Relaxed structures: Ti2VO6

Films of Ti2VO6 with (100) faces were cut to different thicknesses. Each has the bulk's composition, and bare surfaces. Indices refer to the conventional cell of the ordered crystal (Pnnm). The in-plane lattice was held at the bulk's, and all atoms relaxed.

The (100) surface of Ti2VO6 (Pnnm), 4.7 Å film, spin-polarized, relaxed in HSE06:
18
Lattice="4.9427 0 0 0 8.3559 0 0 0 17.4773" pbc="T T F"
O 3.942 2.828 6.571
O 3.942 5.528 6.571
O 1.684 4.178 6.731
V 4.908 4.178 7.298
Ti 2.62 2.744 7.802
Ti 2.62 5.612 7.802
O 0.802 2.747 8.554
O 0.802 5.609 8.554
O 3.394 4.178 8.686
O 0.923 0 8.792
O 3.273 1.431 8.924
O 3.273 6.925 8.924
Ti 0.149 1.434 9.675
Ti 0.149 6.921 9.675
V 2.436 0 10.179
O 4.155 0 10.746
O 1.47 1.35 10.906
O 1.47 7.006 10.906

The (100) surface of Ti2VO6 (Pnnm), 4.7 Å film, spin-polarized, relaxed in PBEsol:
18
Lattice="4.9419 0 0 0 8.2977 0 0 0 17.4773" pbc="T T F"
O 3.962 2.812 6.558
O 3.962 5.486 6.558
O 1.64 4.149 6.659
V 4.926 4.149 7.272
Ti 2.612 2.716 7.805
Ti 2.612 5.582 7.805
O 0.792 2.747 8.544
O 0.792 5.551 8.544
O 3.411 4.149 8.681
O 0.94 0 8.797
O 3.263 1.402 8.933
O 3.263 6.896 8.933
Ti 0.141 1.433 9.673
Ti 0.141 6.865 9.673
V 2.455 0 10.206
O 4.111 0 10.818
O 1.491 1.337 10.919
O 1.491 6.961 10.919

The (100) surface of Ti2VO6 (Pnnm), 4.7 Å film, spin-polarized, relaxed in r2SCAN:
18
Lattice="4.9547 0 0 0 8.3982 0 0 0 17.4773" pbc="T T F"
O 3.962 2.847 6.551
O 3.962 5.551 6.551
O 1.678 4.199 6.717
V 4.91 4.199 7.284
Ti 2.625 2.759 7.808
Ti 2.625 5.639 7.808
O 0.806 2.768 8.566
O 0.806 5.63 8.566
O 3.401 4.199 8.696
O 0.924 0 8.781
O 3.283 1.431 8.911
O 3.283 6.968 8.911
Ti 0.148 1.44 9.669
Ti 0.148 6.958 9.669
V 2.433 0 10.194
O 4.155 0 10.76
O 1.484 1.352 10.926
O 1.484 7.046 10.926

The (100) surface of Ti2VO6 (Pnnm), 7.0 Å film, spin-polarized, relaxed in HSE06:
27
Lattice="4.9427 0 0 0 8.3559 0 0 0 19.8062" pbc="T T F"
O 3.875 2.845 6.561
O 3.875 5.511 6.561
O 1.598 4.178 6.74
V 4.82 4.178 7.32
Ti 2.531 2.741 7.776
Ti 2.531 5.615 7.776
O 0.746 2.691 8.578
O 0.746 5.665 8.578
O 3.306 4.178 8.658
O 3.286 1.409 8.83
O 3.286 6.947 8.83
O 0.89 0 9.024
V 2.471 0 9.903
Ti 0 1.614 9.903
Ti 0 6.742 9.903
O 4.052 0 10.783
O 1.656 1.409 10.976
O 1.656 6.947 10.976
O 1.637 4.178 11.148
O 4.197 2.691 11.228
O 4.197 5.665 11.228
Ti 2.411 2.741 12.03
Ti 2.411 5.615 12.03
V 0.123 4.178 12.486
O 3.345 4.178 13.067
O 1.068 2.845 13.245
O 1.068 5.511 13.245

The (100) surface of Ti2VO6 (Pnnm), 7.0 Å film, spin-polarized, relaxed in PBEsol:
27
Lattice="4.9419 0 0 0 8.2977 0 0 0 19.8062" pbc="T T F"
O 3.923 2.832 6.557
O 3.923 5.466 6.557
O 1.558 4.149 6.652
V 4.832 4.149 7.263
Ti 2.502 2.716 7.808
Ti 2.502 5.581 7.808
O 0.753 2.705 8.569
O 0.753 5.592 8.569
O 3.332 4.149 8.653
O 3.271 1.381 8.819
O 3.271 6.917 8.819
O 0.832 0 8.981
V 2.471 0 9.903
Ti 0 1.552 9.903
Ti 0 6.745 9.903
O 4.11 0 10.826
O 1.671 1.381 10.987
O 1.671 6.917 10.987
O 4.189 2.705 11.237
O 1.61 4.149 11.153
O 4.189 5.592 11.237
Ti 2.44 2.716 11.999
Ti 2.44 5.581 11.999
V 0.11 4.149 12.543
O 1.019 2.832 13.249
O 3.384 4.149 13.154
O 1.019 5.466 13.249

The (100) surface of Ti2VO6 (Pnnm), 7.0 Å film, spin-polarized, relaxed in r2SCAN:
27
Lattice="4.9547 0 0 0 8.3982 0 0 0 19.8062" pbc="T T F"
O 3.89 2.864 6.54
O 3.89 5.534 6.54
O 1.59 4.199 6.727
V 4.82 4.199 7.301
Ti 2.535 2.757 7.785
Ti 2.535 5.642 7.785
O 0.747 2.706 8.58
O 0.747 5.692 8.58
O 3.317 4.199 8.67
O 3.292 1.409 8.822
O 3.292 6.989 8.822
O 0.891 0 9.013
V 2.477 0 9.903
Ti 0 1.62 9.903
Ti 0 6.779 9.903
O 4.064 0 10.793
O 1.663 1.409 10.984
O 1.663 6.989 10.984
O 1.638 4.199 11.137
O 4.208 2.706 11.226
O 4.208 5.692 11.226
Ti 2.42 2.757 12.021
Ti 2.42 5.642 12.021
V 0.134 4.199 12.506
O 3.364 4.199 13.079
O 1.064 2.864 13.266
O 1.064 5.534 13.266
